Relaxed structures: SrIrCuZn

In SrIrCuZn, every Sr atom was replaced by Ca, Ba, La or Eu. Each began in the structure of SrIrCuZn, and the atoms and the lattice relaxed within its symmetry.

SrIrCuZn (R3m), relaxed in PBEsol (our DFT code):
{"group": "R3m", "cell": {"a": 4.298, "c": 15.558}, "sites": [["Cu", "3a", 0, 0, 0.1845], ["Ir", "3a", 0, 0, 0.809], ["Sr", "3a", 0, 0, 0.9997], ["Zn", "3a", 0, 0, 0.4901]]}

SrIrCuZn (R3m), relaxed in PBEsol+U (VASP):
{"group": "R3m", "cell": {"a": 4.305, "c": 15.577}, "sites": [["Cu", "3a", 0, 0, 0.8153], ["Ir", "3a", 0, 0, 0.1912], ["Sr", "3a", 0, 0, 0.0002], ["Zn", "3a", 0, 0, 0.51]]}

CaIrCuZn (R3m), relaxed in PBEsol+U (VASP):
{"group": "R3m", "cell": {"a": 4.28, "c": 14.47}, "sites": [["Ca", "3a", 0, 0, 0.0008], ["Cu", "3a", 0, 0, 0.8111], ["Ir", "3a", 0, 0, 0.1947], ["Zn", "3a", 0, 0, 0.5101]]}

CaIrCuZn (R3m), relaxed in r2SCAN (our DFT code):
{"group": "R3m", "cell": {"a": 4.295, "c": 14.664}, "sites": [["Ca", "3a", 0, 0, 0.9995], ["Cu", "3a", 0, 0, 0.1875], ["Ir", "3a", 0, 0, 0.8073], ["Zn", "3a", 0, 0, 0.489]]}

CaIrCuZn (R3m), relaxed in HSE06 (our DFT code):
{"group": "R3m", "cell": {"a": 4.324, "c": 14.606}, "sites": [["Ca", "3a", 0, 0, 0.0004], ["Cu", "3a", 0, 0, 0.809], ["Ir", "3a", 0, 0, 0.1952], ["Zn", "3a", 0, 0, 0.512]]}

BaIrCuZn (R3m), relaxed in PBEsol+U (VASP):
{"group": "R3m", "cell": {"a": 4.348, "c": 16.223}, "sites": [["Ba", "3a", 0, 0, 0.0006], ["Cu", "3a", 0, 0, 0.8182], ["Ir", "3a", 0, 0, 0.1879], ["Zn", "3a", 0, 0, 0.51]]}

BaIrCuZn (R3m), relaxed in r2SCAN (our DFT code):
{"group": "R3m", "cell": {"a": 4.367, "c": 16.532}, "sites": [["Ba", "3a", 0, 0, 0.0006], ["Cu", "3a", 0, 0, 0.8193], ["Ir", "3a", 0, 0, 0.1867], ["Zn", "3a", 0, 0, 0.5101]]}

BaIrCuZn (R3m), relaxed in HSE06 (our DFT code):
{"group": "R3m", "cell": {"a": 4.407, "c": 16.406}, "sites": [["Ba", "3a", 0, 0, 0.9999], ["Cu", "3a", 0, 0, 0.1827], ["Ir", "3a", 0, 0, 0.8121], ["Zn", "3a", 0, 0, 0.4885]]}

LaIrCuZn (R3m), relaxed in PBEsol+U (VASP):
{"group": "R3m", "cell": {"a": 4.298, "c": 14.474}, "sites": [["Cu", "3a", 0, 0, 0.1972], ["Ir", "3a", 0, 0, 0.7951], ["La", "3a", 0, 0, 0.0003], ["Zn", "3a", 0, 0, 0.4907]]}

LaIrCuZn (R3m), relaxed in r2SCAN (our DFT code):
{"group": "R3m", "cell": {"a": 4.318, "c": 14.76}, "sites": [["Cu", "3a", 0, 0, 0.8044], ["Ir", "3a", 0, 0, 0.2033], ["La", "3a", 0, 0, 0.9988], ["Zn", "3a", 0, 0, 0.5103]]}

LaIrCuZn (R3m), relaxed in HSE06 (our DFT code):
{"group": "R3m", "cell": {"a": 4.361, "c": 14.62}, "sites": [["Cu", "3a", 0, 0, 0.8026], ["Ir", "3a", 0, 0, 0.2035], ["La", "3a", 0, 0, 0.9978], ["Zn", "3a", 0, 0, 0.5128]]}

EuIrCuZn (R3m), spin-polarized, relaxed in PBEsol+U (VASP):
{"group": "R3m", "cell": {"a": 4.292, "c": 15.106}, "sites": [["Cu", "3a", 0, 0, 0.1879], ["Eu", "3a", 0, 0, 0.9999], ["Ir", "3a", 0, 0, 0.8059], ["Zn", "3a", 0, 0, 0.4896]]}

EuIrCuZn (R3m), spin-polarized, relaxed in r2SCAN (our DFT code):
{"group": "R3m", "cell": {"a": 4.302, "c": 14.908}, "sites": [["Cu", "3a", 0, 0, 0.8097], ["Eu", "3a", 0, 0, 0.9997], ["Ir", "3a", 0, 0, 0.1958], ["Zn", "3a", 0, 0, 0.5115]]}

EuIrCuZn (R3m), spin-polarized, relaxed in HSE06 (our DFT code):
{"group": "R3m", "cell": {"a": 4.343, "c": 15.303}, "sites": [["Cu", "3a", 0, 0, 0.8109], ["Eu", "3a", 0, 0, 0.9996], ["Ir", "3a", 0, 0, 0.1938], ["Zn", "3a", 0, 0, 0.5124]]}

LaIrCuZn (R3m), held on the lattice of SrIrCuZn, relaxed in PBEsol (our DFT code):
{"group": "R3m", "cell": {"a": 4.298, "c": 15.558}, "sites": [["Cu", "3a", 0, 0, 0.1931], ["Ir", "3a", 0, 0, 0.7953], ["La", "3a", 0, 0, 0.0048], ["Zn", "3a", 0, 0, 0.4901]]}

LaIrCuZn (R3m), held on the lattice of SrIrCuZn, relaxed in PBEsol+U (VASP):
{"group": "R3m", "cell": {"a": 4.305, "c": 15.577}, "sites": [["Cu", "3a", 0, 0, 0.8067], ["Ir", "3a", 0, 0, 0.2051], ["La", "3a", 0, 0, 0.9949], ["Zn", "3a", 0, 0, 0.51]]}

LaIrCuZn (R3m), held on the lattice of SrIrCuZn, relaxed in r2SCAN (our DFT code):
{"group": "R3m", "cell": {"a": 4.321, "c": 15.754}, "sites": [["Cu", "3a", 0, 0, 0.1925], ["Ir", "3a", 0, 0, 0.7954], ["La", "3a", 0, 0, 0.0058], ["Zn", "3a", 0, 0, 0.4896]]}

LaIrCuZn (R3m), held on the lattice of SrIrCuZn, relaxed in HSE06 (our DFT code):
{"group": "R3m", "cell": {"a": 4.351, "c": 15.704}, "sites": [["Cu", "3a", 0, 0, 0.1943], ["Ir", "3a", 0, 0, 0.7945], ["La", "3a", 0, 0, 0.0074], ["Zn", "3a", 0, 0, 0.4872]]}
